Relaxed structures: Na2LaScSeS3

Biaxial strain was applied to Na2LaScSeS3 in the (010) plane. Positive strain is tensile. Indices refer to the conventional cell of the ordered crystal (Pm). The atoms and the rest of the lattice relaxed, so that the only stress is the imposed one.

Na2LaScSeS3 (Pm), relaxed in optB86b-vdW (VASP):
{"group": "Pm", "cell": {"a": 6.982, "b": 4.016, "c": 7.047, "beta": 109.85}, "sites": [["La", "1b", 0.9988, 0.5, 0.4921], ["Na", "1a", 0.0146, 0, 0.0033], ["Na", "1b", 0.4916, 0.5, 0.0019], ["S", "1a", 0.2656, 0, 0.7235], ["S", "1a", 0.7263, 0, 0.2698], ["S", "1b", 0.2789, 0.5, 0.2777], ["Sc", "1a", 0.4957, 0, 0.4953], ["Se", "1b", 0.7284, 0.5, 0.7365]]}

Na2LaScSeS3 (Pm), relaxed in vdW-DF3-opt2 (Quantum ESPRESSO):
{"group": "Pm", "cell": {"a": 6.982, "b": 4.016, "c": 7.052, "beta": 109.87}, "sites": [["La", "1b", 0.9986, 0.5, 0.492], ["Na", "1a", 0.0149, 0, 0.0031], ["Na", "1b", 0.4916, 0.5, 0.0019], ["S", "1a", 0.2658, 0, 0.723], ["S", "1a", 0.7257, 0, 0.2702], ["S", "1b", 0.2794, 0.5, 0.2783], ["Sc", "1a", 0.4957, 0, 0.4954], ["Se", "1b", 0.7282, 0.5, 0.7361]]}

Na2LaScSeS3 (Pm), relaxed in r2SCAN+rVV10 (our DFT code):
{"group": "Pm", "cell": {"a": 6.995, "b": 4.02, "c": 7.032, "beta": 109.94}, "sites": [["La", "1b", 0.9986, 0.5, 0.492], ["Na", "1a", 0.0147, 0, 0.0024], ["Na", "1b", 0.492, 0.5, 0.0019], ["S", "1a", 0.266, 0, 0.7241], ["S", "1a", 0.7254, 0, 0.2696], ["S", "1b", 0.2787, 0.5, 0.2772], ["Sc", "1a", 0.496, 0, 0.4959], ["Se", "1b", 0.7286, 0.5, 0.7369]]}

Na2LaScSeS3 (Pm), relaxed in HSE06 (our DFT code):
{"group": "Pm", "cell": {"a": 7.006, "b": 4.032, "c": 7.124, "beta": 109.89}, "sites": [["La", "1b", 0.9987, 0.5, 0.4923], ["Na", "1a", 0.0144, 0, 0.0012], ["Na", "1b", 0.4929, 0.5, 0.0023], ["S", "1a", 0.2651, 0, 0.7196], ["S", "1a", 0.7261, 0, 0.2744], ["S", "1b", 0.2794, 0.5, 0.2805], ["Sc", "1a", 0.4955, 0, 0.4957], ["Se", "1b", 0.7277, 0.5, 0.7339]]}

Na2LaScSeS3 (Pm), relaxed in r2SCAN50 (our DFT code):
{"group": "Pm", "cell": {"a": 6.994, "b": 4.02, "c": 7.077, "beta": 109.94}, "sites": [["La", "1b", 0.9984, 0.5, 0.4922], ["Na", "1a", 0.0147, 0, 0.0009], ["Na", "1b", 0.4928, 0.5, 0.0021], ["S", "1a", 0.2658, 0, 0.7216], ["S", "1a", 0.7251, 0, 0.2723], ["S", "1b", 0.2794, 0.5, 0.2792], ["Sc", "1a", 0.4959, 0, 0.4964], ["Se", "1b", 0.728, 0.5, 0.7354]]}

Na2LaScSeS3 (Pm), relaxed in WC (SIESTA):
{"group": "Pm", "cell": {"a": 6.957, "b": 4.009, "c": 7.087, "beta": 109.7}, "sites": [["La", "1b", 0.9991, 0.5, 0.4929], ["Na", "1a", 0.0121, 0, 0.0031], ["Na", "1b", 0.4922, 0.5, 0.0015], ["S", "1a", 0.2666, 0, 0.7208], ["S", "1a", 0.726, 0, 0.2722], ["S", "1b", 0.2814, 0.5, 0.281], ["Sc", "1a", 0.4954, 0, 0.4947], ["Se", "1b", 0.7272, 0.5, 0.7338]]}

Na2LaScSeS3 (Pm), -1% biaxial strain in the (010) plane, relaxed in r2SCAN (our DFT code):
{"group": "Pm", "cell": {"a": 6.951, "b": 4.059, "c": 7.02, "beta": 109.91}, "sites": [["La", "1b", 0.9987, 0.5, 0.4919], ["Na", "1a", 0.0139, 0, 0.0025], ["Na", "1b", 0.4918, 0.5, 0.0019], ["S", "1a", 0.2653, 0, 0.7234], ["S", "1a", 0.7263, 0, 0.2699], ["S", "1b", 0.2796, 0.5, 0.2773], ["Sc", "1a", 0.4961, 0, 0.496], ["Se", "1b", 0.7283, 0.5, 0.7371]]}

Na2LaScSeS3 (Pm), -1% biaxial strain in the (010) plane, relaxed in PBEsol (our DFT code):
{"group": "Pm", "cell": {"a": 6.879, "b": 4.021, "c": 6.972, "beta": 109.86}, "sites": [["La", "1b", 0.9987, 0.5, 0.4917], ["Na", "1a", 0.0137, 0, 0.0032], ["Na", "1b", 0.4913, 0.5, 0.0018], ["S", "1a", 0.265, 0, 0.7219], ["S", "1a", 0.7268, 0, 0.2707], ["S", "1b", 0.2807, 0.5, 0.279], ["Sc", "1a", 0.4959, 0, 0.4955], ["Se", "1b", 0.7279, 0.5, 0.7362]]}

Na2LaScSeS3 (Pm), -1% biaxial strain in the (010) plane, relaxed in vdW-DF3-opt2 (Quantum ESPRESSO):
{"group": "Pm", "cell": {"a": 6.912, "b": 4.039, "c": 6.981, "beta": 109.87}, "sites": [["La", "1b", 0.9985, 0.5, 0.4916], ["Na", "1a", 0.0145, 0, 0.0037], ["Na", "1b", 0.4908, 0.5, 0.0016], ["S", "1a", 0.2654, 0, 0.7244], ["S", "1a", 0.7262, 0, 0.2679], ["S", "1b", 0.2801, 0.5, 0.277], ["Sc", "1a", 0.496, 0, 0.4956], ["Se", "1b", 0.7284, 0.5, 0.7382]]}

Na2LaScSeS3 (Pm), -1% biaxial strain in the (010) plane, relaxed in r2SCAN+rVV10 (our DFT code):
{"group": "Pm", "cell": {"a": 6.925, "b": 4.043, "c": 6.962, "beta": 109.94}, "sites": [["La", "1b", 0.9985, 0.5, 0.4917], ["Na", "1a", 0.0142, 0, 0.003], ["Na", "1b", 0.4913, 0.5, 0.0017], ["S", "1a", 0.2657, 0, 0.7255], ["S", "1a", 0.7259, 0, 0.2674], ["S", "1b", 0.2793, 0.5, 0.2757], ["Sc", "1a", 0.4963, 0, 0.4961], ["Se", "1b", 0.7288, 0.5, 0.7389]]}

Na2LaScSeS3 (Pm), -1% biaxial strain in the (010) plane, relaxed in HSE06 (our DFT code):
{"group": "Pm", "cell": {"a": 6.936, "b": 4.053, "c": 7.053, "beta": 109.88}, "sites": [["La", "1b", 0.9987, 0.5, 0.492], ["Na", "1a", 0.0138, 0, 0.0019], ["Na", "1b", 0.492, 0.5, 0.0021], ["S", "1a", 0.2649, 0, 0.7211], ["S", "1a", 0.7267, 0, 0.2721], ["S", "1b", 0.2801, 0.5, 0.2789], ["Sc", "1a", 0.4959, 0, 0.4959], ["Se", "1b", 0.7279, 0.5, 0.7359]]}

Na2LaScSeS3 (Pm), -1% biaxial strain in the (010) plane, relaxed in r2SCAN50 (our DFT code):
{"group": "Pm", "cell": {"a": 6.925, "b": 4.042, "c": 7.006, "beta": 109.94}, "sites": [["La", "1b", 0.9984, 0.5, 0.4919], ["Na", "1a", 0.0141, 0, 0.0016], ["Na", "1b", 0.4919, 0.5, 0.0019], ["S", "1a", 0.2656, 0, 0.7231], ["S", "1a", 0.7256, 0, 0.27], ["S", "1b", 0.28, 0.5, 0.2776], ["Sc", "1a", 0.4962, 0, 0.4965], ["Se", "1b", 0.7282, 0.5, 0.7374]]}

Na2LaScSeS3 (Pm), -1% biaxial strain in the (010) plane, relaxed in WC (SIESTA):
{"group": "Pm", "cell": {"a": 6.887, "b": 4.031, "c": 7.016, "beta": 109.7}, "sites": [["La", "1b", 0.9987, 0.5, 0.4924], ["Na", "1a", 0.0122, 0, 0.0037], ["Na", "1b", 0.4915, 0.5, 0.0014], ["S", "1a", 0.266, 0, 0.7223], ["S", "1a", 0.7264, 0, 0.2698], ["S", "1b", 0.2821, 0.5, 0.2795], ["Sc", "1a", 0.4957, 0, 0.4949], ["Se", "1b", 0.7274, 0.5, 0.7359]]}

Na2LaScSeS3 (Pm), +1% biaxial strain in the (010) plane, relaxed in r2SCAN (our DFT code):
{"group": "Pm", "cell": {"a": 7.092, "b": 4.016, "c": 7.162, "beta": 109.91}, "sites": [["La", "1b", 0.9987, 0.5, 0.4925], ["Na", "1a", 0.0153, 0, 0.0011], ["Na", "1b", 0.4934, 0.5, 0.0022], ["S", "1a", 0.2657, 0, 0.7205], ["S", "1a", 0.7252, 0, 0.2743], ["S", "1b", 0.2784, 0.5, 0.2804], ["Sc", "1a", 0.4954, 0, 0.4957], ["Se", "1b", 0.7279, 0.5, 0.7332]]}

Na2LaScSeS3 (Pm), +1% biaxial strain in the (010) plane, relaxed in PBEsol (our DFT code):
{"group": "Pm", "cell": {"a": 7.018, "b": 3.976, "c": 7.113, "beta": 109.86}, "sites": [["La", "1b", 0.9988, 0.5, 0.4924], ["Na", "1a", 0.0147, 0, 0.002], ["Na", "1b", 0.4931, 0.5, 0.0022], ["S", "1a", 0.2658, 0, 0.7189], ["S", "1a", 0.7257, 0, 0.2753], ["S", "1b", 0.2792, 0.5, 0.2819], ["Sc", "1a", 0.4952, 0, 0.4951], ["Se", "1b", 0.7275, 0.5, 0.7321]]}

Na2LaScSeS3 (Pm), +1% biaxial strain in the (010) plane, relaxed in vdW-DF3-opt2 (Quantum ESPRESSO):
{"group": "Pm", "cell": {"a": 7.052, "b": 3.995, "c": 7.122, "beta": 109.87}, "sites": [["La", "1b", 0.9987, 0.5, 0.4923], ["Na", "1a", 0.0155, 0, 0.0025], ["Na", "1b", 0.4924, 0.5, 0.002], ["S", "1a", 0.2661, 0, 0.7215], ["S", "1a", 0.7251, 0, 0.2724], ["S", "1b", 0.2788, 0.5, 0.2798], ["Sc", "1a", 0.4954, 0, 0.4952], ["Se", "1b", 0.728, 0.5, 0.7342]]}

Na2LaScSeS3 (Pm), +1% biaxial strain in the (010) plane, relaxed in r2SCAN+rVV10 (our DFT code):
{"group": "Pm", "cell": {"a": 7.065, "b": 3.999, "c": 7.103, "beta": 109.94}, "sites": [["La", "1b", 0.9986, 0.5, 0.4923], ["Na", "1a", 0.0154, 0, 0.0017], ["Na", "1b", 0.4928, 0.5, 0.002], ["S", "1a", 0.2662, 0, 0.7226], ["S", "1a", 0.7248, 0, 0.2718], ["S", "1b", 0.2782, 0.5, 0.2788], ["Sc", "1a", 0.4956, 0, 0.4958], ["Se", "1b", 0.7284, 0.5, 0.735]]}

Na2LaScSeS3 (Pm), +1% biaxial strain in the (010) plane, relaxed in HSE06 (our DFT code):
{"group": "Pm", "cell": {"a": 7.076, "b": 4.011, "c": 7.195, "beta": 109.88}, "sites": [["La", "1b", 0.9986, 0.5, 0.4925], ["Na", "1a", 0.0154, 0, 0.0004], ["Na", "1b", 0.4939, 0.5, 0.0024], ["S", "1a", 0.2651, 0, 0.7181], ["S", "1a", 0.7255, 0, 0.2767], ["S", "1b", 0.2788, 0.5, 0.2822], ["Sc", "1a", 0.4951, 0, 0.4957], ["Se", "1b", 0.7275, 0.5, 0.732]]}

Na2LaScSeS3 (Pm), +1% biaxial strain in the (010) plane, relaxed in r2SCAN50 (our DFT code):
{"group": "Pm", "cell": {"a": 7.064, "b": 4.001, "c": 7.147, "beta": 109.94}, "sites": [["La", "1b", 0.9982, 0.5, 0.4924], ["Na", "1a", 0.0157, 0, 0.0001], ["Na", "1b", 0.4937, 0.5, 0.0022], ["S", "1a", 0.2658, 0, 0.7201], ["S", "1a", 0.7245, 0, 0.2746], ["S", "1b", 0.2789, 0.5, 0.281], ["Sc", "1a", 0.4955, 0, 0.4963], ["Se", "1b", 0.7278, 0.5, 0.7334]]}

Na2LaScSeS3 (Pm), +1% biaxial strain in the (010) plane, relaxed in WC (SIESTA):
{"group": "Pm", "cell": {"a": 7.027, "b": 3.988, "c": 7.158, "beta": 109.7}, "sites": [["La", "1b", 0.9993, 0.5, 0.4933], ["Na", "1a", 0.0118, 0, 0.0029], ["Na", "1b", 0.493, 0.5, 0.0016], ["S", "1a", 0.2671, 0, 0.7191], ["S", "1a", 0.7258, 0, 0.2745], ["S", "1b", 0.2809, 0.5, 0.2825], ["Sc", "1a", 0.4952, 0, 0.4944], ["Se", "1b", 0.727, 0.5, 0.7317]]}

Na2LaScSeS3 (Pm), +2% biaxial strain in the (010) plane, relaxed in r2SCAN (our DFT code):
{"group": "Pm", "cell": {"a": 7.162, "b": 3.996, "c": 7.233, "beta": 109.91}, "sites": [["La", "1b", 0.9985, 0.5, 0.4926], ["Na", "1a", 0.0166, 0, 0.0003], ["Na", "1b", 0.4943, 0.5, 0.0023], ["S", "1a", 0.2655, 0, 0.719], ["S", "1a", 0.7245, 0, 0.2766], ["S", "1b", 0.2779, 0.5, 0.2822], ["Sc", "1a", 0.4951, 0, 0.4957], ["Se", "1b", 0.7276, 0.5, 0.7313]]}

Na2LaScSeS3 (Pm), +2% biaxial strain in the (010) plane, relaxed in PBEsol (our DFT code):
{"group": "Pm", "cell": {"a": 7.087, "b": 3.956, "c": 7.183, "beta": 109.86}, "sites": [["La", "1b", 0.9987, 0.5, 0.4927], ["Na", "1a", 0.0156, 0, 0.0013], ["Na", "1b", 0.494, 0.5, 0.0022], ["S", "1a", 0.2659, 0, 0.7174], ["S", "1a", 0.725, 0, 0.2776], ["S", "1b", 0.2786, 0.5, 0.2836], ["Sc", "1a", 0.4948, 0, 0.4951], ["Se", "1b", 0.7274, 0.5, 0.7302]]}

Na2LaScSeS3 (Pm), +2% biaxial strain in the (010) plane, relaxed in optB86b-vdW (VASP):
{"group": "Pm", "cell": {"a": 7.122, "b": 3.974, "c": 7.188, "beta": 109.85}, "sites": [["La", "1b", 0.9988, 0.5, 0.4927], ["Na", "1a", 0.016, 0, 0.0022], ["Na", "1b", 0.4933, 0.5, 0.0021], ["S", "1a", 0.266, 0, 0.7205], ["S", "1a", 0.7252, 0, 0.2743], ["S", "1b", 0.2777, 0.5, 0.2808], ["Sc", "1a", 0.495, 0, 0.495], ["Se", "1b", 0.7281, 0.5, 0.7325]]}

Na2LaScSeS3 (Pm), +2% biaxial strain in the (010) plane, relaxed in vdW-DF3-opt2 (Quantum ESPRESSO):
{"group": "Pm", "cell": {"a": 7.122, "b": 3.974, "c": 7.193, "beta": 109.87}, "sites": [["La", "1b", 0.9986, 0.5, 0.4925], ["Na", "1a", 0.0165, 0, 0.0017], ["Na", "1b", 0.4934, 0.5, 0.0021], ["S", "1a", 0.2661, 0, 0.72], ["S", "1a", 0.7246, 0, 0.2748], ["S", "1b", 0.2781, 0.5, 0.2815], ["Sc", "1a", 0.495, 0, 0.4951], ["Se", "1b", 0.7277, 0.5, 0.7322]]}

Na2LaScSeS3 (Pm), +2% biaxial strain in the (010) plane, relaxed in r2SCAN+rVV10 (our DFT code):
{"group": "Pm", "cell": {"a": 7.135, "b": 3.979, "c": 7.173, "beta": 109.94}, "sites": [["La", "1b", 0.9984, 0.5, 0.4925], ["Na", "1a", 0.0165, 0, 0.0009], ["Na", "1b", 0.4936, 0.5, 0.0021], ["S", "1a", 0.2662, 0, 0.7211], ["S", "1a", 0.7242, 0, 0.2741], ["S", "1b", 0.2776, 0.5, 0.2805], ["Sc", "1a", 0.4953, 0, 0.4957], ["Se", "1b", 0.7282, 0.5, 0.7331]]}

Na2LaScSeS3 (Pm), +2% biaxial strain in the (010) plane, relaxed in HSE06 (our DFT code):
{"group": "Pm", "cell": {"a": 7.147, "b": 3.992, "c": 7.266, "beta": 109.88}, "sites": [["La", "1b", 0.9984, 0.5, 0.4927], ["Na", "1a", 0.0168, 0, 0.9993], ["Na", "1b", 0.495, 0.5, 0.0024], ["S", "1a", 0.2649, 0, 0.7167], ["S", "1a", 0.7248, 0, 0.2791], ["S", "1b", 0.2783, 0.5, 0.284], ["Sc", "1a", 0.4947, 0, 0.4957], ["Se", "1b", 0.7273, 0.5, 0.7301]]}

Na2LaScSeS3 (Pm), +2% biaxial strain in the (010) plane, relaxed in r2SCAN50 (our DFT code):
{"group": "Pm", "cell": {"a": 7.134, "b": 3.982, "c": 7.218, "beta": 109.94}, "sites": [["La", "1b", 0.998, 0.5, 0.4925], ["Na", "1a", 0.017, 0, 0.9991], ["Na", "1b", 0.4947, 0.5, 0.0022], ["S", "1a", 0.2656, 0, 0.7185], ["S", "1a", 0.7238, 0, 0.277], ["S", "1b", 0.2784, 0.5, 0.2829], ["Sc", "1a", 0.495, 0, 0.4963], ["Se", "1b", 0.7275, 0.5, 0.7315]]}

Na2LaScSeS3 (Pm), +2% biaxial strain in the (010) plane, relaxed in WC (SIESTA):
{"group": "Pm", "cell": {"a": 7.096, "b": 3.968, "c": 7.229, "beta": 109.7}, "sites": [["La", "1b", 0.9993, 0.5, 0.4937], ["Na", "1a", 0.0125, 0, 0.0028], ["Na", "1b", 0.494, 0.5, 0.0017], ["S", "1a", 0.2672, 0, 0.7174], ["S", "1a", 0.7254, 0, 0.2768], ["S", "1b", 0.2802, 0.5, 0.284], ["Sc", "1a", 0.4947, 0, 0.4941], ["Se", "1b", 0.7267, 0.5, 0.7295]]}

Na2LaScSeS3 (Pm), +2% biaxial strain in the (010) plane, other dimensions held, relaxed in r2SCAN (our DFT code):
{"group": "Pm", "cell": {"a": 7.162, "b": 4.037, "c": 7.233, "beta": 109.91}, "sites": [["La", "1b", 0.9987, 0.5, 0.4926], ["Na", "1a", 0.0157, 0, 0.0001], ["Na", "1b", 0.4944, 0.5, 0.0025], ["S", "1a", 0.2646, 0, 0.7176], ["S", "1a", 0.7257, 0, 0.2778], ["S", "1b", 0.2787, 0.5, 0.2828], ["Sc", "1a", 0.4951, 0, 0.4957], ["Se", "1b", 0.7271, 0.5, 0.7308]]}

Na2LaScSeS3 (Pm), +2% biaxial strain in the (010) plane, other dimensions held, relaxed in PBEsol (our DFT code):
{"group": "Pm", "cell": {"a": 7.087, "b": 3.998, "c": 7.183, "beta": 109.86}, "sites": [["La", "1b", 0.9989, 0.5, 0.4927], ["Na", "1a", 0.0146, 0, 0.0011], ["Na", "1b", 0.4941, 0.5, 0.0024], ["S", "1a", 0.2649, 0, 0.7159], ["S", "1a", 0.7263, 0, 0.2789], ["S", "1b", 0.2796, 0.5, 0.2843], ["Sc", "1a", 0.4948, 0, 0.495], ["Se", "1b", 0.7268, 0.5, 0.7296]]}

Na2LaScSeS3 (Pm), +2% biaxial strain in the (010) plane, other dimensions held, relaxed in vdW-DF3-opt2 (Quantum ESPRESSO):
{"group": "Pm", "cell": {"a": 7.122, "b": 4.016, "c": 7.193, "beta": 109.87}, "sites": [["La", "1b", 0.9988, 0.5, 0.4925], ["Na", "1a", 0.0156, 0, 0.0015], ["Na", "1b", 0.4934, 0.5, 0.0023], ["S", "1a", 0.2652, 0, 0.7187], ["S", "1a", 0.7258, 0, 0.276], ["S", "1b", 0.279, 0.5, 0.2822], ["Sc", "1a", 0.495, 0, 0.4951], ["Se", "1b", 0.7271, 0.5, 0.7317]]}

Na2LaScSeS3 (Pm), +2% biaxial strain in the (010) plane, other dimensions held, relaxed in r2SCAN+rVV10 (our DFT code):
{"group": "Pm", "cell": {"a": 7.135, "b": 4.02, "c": 7.173, "beta": 109.94}, "sites": [["La", "1b", 0.9986, 0.5, 0.4924], ["Na", "1a", 0.0157, 0, 0.0008], ["Na", "1b", 0.4937, 0.5, 0.0023], ["S", "1a", 0.2653, 0, 0.7198], ["S", "1a", 0.7253, 0, 0.2753], ["S", "1b", 0.2785, 0.5, 0.2811], ["Sc", "1a", 0.4953, 0, 0.4958], ["Se", "1b", 0.7276, 0.5, 0.7326]]}

Na2LaScSeS3 (Pm), +2% biaxial strain in the (010) plane, other dimensions held, relaxed in HSE06 (our DFT code):
{"group": "Pm", "cell": {"a": 7.147, "b": 4.031, "c": 7.266, "beta": 109.88}, "sites": [["La", "1b", 0.9986, 0.5, 0.4927], ["Na", "1a", 0.0158, 0, 0.999], ["Na", "1b", 0.4951, 0.5, 0.0028], ["S", "1a", 0.2641, 0, 0.7153], ["S", "1a", 0.7259, 0, 0.2802], ["S", "1b", 0.2791, 0.5, 0.2846], ["Sc", "1a", 0.4948, 0, 0.4957], ["Se", "1b", 0.7267, 0.5, 0.7296]]}

Na2LaScSeS3 (Pm), +2% biaxial strain in the (010) plane, other dimensions held, relaxed in r2SCAN50 (our DFT code):
{"group": "Pm", "cell": {"a": 7.134, "b": 4.02, "c": 7.218, "beta": 109.94}, "sites": [["La", "1b", 0.9982, 0.5, 0.4925], ["Na", "1a", 0.0161, 0, 0.9988], ["Na", "1b", 0.4947, 0.5, 0.0025], ["S", "1a", 0.2648, 0, 0.7173], ["S", "1a", 0.7249, 0, 0.2781], ["S", "1b", 0.2792, 0.5, 0.2834], ["Sc", "1a", 0.4951, 0, 0.4964], ["Se", "1b", 0.727, 0.5, 0.731]]}

Na2LaScSeS3 (Pm), +2% biaxial strain in the (010) plane, other dimensions held, relaxed in WC (SIESTA):
{"group": "Pm", "cell": {"a": 7.096, "b": 4.009, "c": 7.229, "beta": 109.7}, "sites": [["La", "1b", 0.9995, 0.5, 0.4938], ["Na", "1a", 0.0115, 0, 0.0026], ["Na", "1b", 0.4941, 0.5, 0.0019], ["S", "1a", 0.2663, 0, 0.716], ["S", "1a", 0.7266, 0, 0.278], ["S", "1b", 0.2812, 0.5, 0.2848], ["Sc", "1a", 0.4947, 0, 0.494], ["Se", "1b", 0.7261, 0.5, 0.729]]}
